Relaxed structures: W2Mo

Films of W2Mo with (010) faces were cut to different thicknesses. Each has the bulk's composition, and bare surfaces. Indices refer to the conventional cell of the ordered crystal (Fmmm). On the cubic axes of the simpler crystal in which Mo and W aren't told apart, (010) is of the type {110}. The in-plane lattice was held at the bulk's, and all atoms relaxed.

The (010) surface of W2Mo (Fmmm), 4.5 Å film, relaxed in PBEsol (VASP):
6
Lattice="6.8676 0 0 -0.7214 3.064 0 0 0 15.2253" pbc="T T F"
Mo 0 0 6.607
W 4.338 1.021 6.595
W 1.808 2.043 6.595
W 2.169 0.511 8.63
Mo -0.361 1.532 8.618
W 3.978 2.553 8.63

The (010) surface of W2Mo (Fmmm), 6.7 Å film, relaxed in PBEsol (VASP):
9
Lattice="6.8676 0 0 -0.7214 3.064 0 0 0 17.4506" pbc="T T F"
Mo 0 0 6.58
W 4.342 1.022 6.575
W 1.804 2.042 6.575
W 2.164 0.51 8.725
Mo -0.361 1.532 8.725
W 3.982 2.554 8.725
Mo 0 0 10.871
W 4.342 1.022 10.875
W 1.804 2.042 10.875

The (010) surface of W2Mo (Fmmm), 8.9 Å film, relaxed in PBEsol (VASP):
12
Lattice="6.8676 0 0 -0.7214 3.064 0 0 0 19.6759" pbc="T T F"
Mo 0 0 6.577
W 4.334 1.02 6.571
W 1.813 2.044 6.571
W 2.164 0.51 8.723
Mo -0.361 1.532 8.715
W 3.982 2.554 8.723
Mo 0 0 10.961
W 4.343 1.022 10.953
W 1.804 2.042 10.953
W 2.173 0.512 13.104
Mo -0.361 1.532 13.099
W 3.973 2.552 13.104

The (010) surface of W2Mo (Fmmm), 11.1 Å film, relaxed in PBEsol (VASP):
15
Lattice="6.8676 0 0 -0.7214 3.064 0 0 0 21.9012" pbc="T T F"
Mo 0 0 6.589
W 4.334 1.02 6.579
W 1.812 2.044 6.579
W 2.166 0.51 8.719
Mo -0.361 1.532 8.714
W 3.98 2.554 8.719
Mo 0 0 10.951
W 4.344 1.023 10.951
W 1.802 2.041 10.951
W 2.166 0.51 13.182
Mo -0.361 1.532 13.187
W 3.98 2.554 13.182
Mo 0 0 15.312
W 4.334 1.02 15.323
W 1.812 2.044 15.323
